Crystal record: Hf5MnSn3 (P63/mcm)

The starting structure is that of Hf5CuSn3 (P63/mcm), with Cu replaced by Mn.

VASP relaxed the atoms and the lattice in PBE, with PBE PAW potentials (Mn_pv, Sn_d, Hf_pv), a 520 eV cutoff, Gaussian smearing of 0.1 eV and 4×4×5 k-points along the computed cell's own vectors. The spins are collinear and spin–orbit coupling is left out, so no moment has an orbital part. An atom's moment is the part within a sphere round it, so the atoms' moments needn't add up to the cell's. In a test, a search of spin orders like the one below ended with antiparallel spins for three in four known antiferromagnets, and with parallel ones for seven in eight ferromagnets.

Computing times, on virtual CPUs of a shared server
Method | k-points | Work | Runs | Total CPU time
PBE (VASP) | 4×4×5 | 1 cell of 18 atoms, relaxed | 4 | 2.2 h
A total includes any relaxation, mostly from another method's geometry, and further runs for band edges, spin states, other properties or references, whose cells and meshes can differ.

The PBE formation energy is against the pure elements, each relaxed by the same method, and has no fitted corrections. In a test on known compounds, such values lay typically 0.05 eV per atom from measured enthalpies, and over 0.18 in one case of ten. It doesn't show whether the crystal is stable against other compounds.

Property | Method and value
Net spin moment of the 18-atom cell | PBE gives 0.28 μB
Formation energy | PBE gives −0.317 eV/atom
Volume | PBE gives 20.75 Å³ per atom

In PBE the state given has parallel spins, and no gap or one of under 0.1 eV. Its spins started with sizes of 4 μB on Mn. The crystal was first relaxed from a start with parallel spins, and one other pattern of signs was then tried at that geometry. The first state is the one given. The other had no atom with a moment of 0.1 μB or more, with a net moment of 0.00 μB for this cell, and lay within 1 meV per atom of Mn of it, above or below. So small a difference leaves the true order open. The relaxation kept the symmetry of the atoms and their starting spins. Any distortions of under 0.02 Å were then averaged out.

The crystal is hexagonal, P63/mcm (No. 193), with a = 8.637 Å, c = 5.783 Å. These and the sites are of the conventional cell, and the computed one has 18 atoms.

Element | Site | Position | Spin moment in PBE (μB)
Mn | 2b | 0, 0, 0 | 0.15
Sn | 6g | 0, 0.5996, 1/4 | 0.00
Hf | 4d | 1/3, 2/3, 0 | 0.01
Hf | 6g | 0, 0.2432, 1/4 | −0.01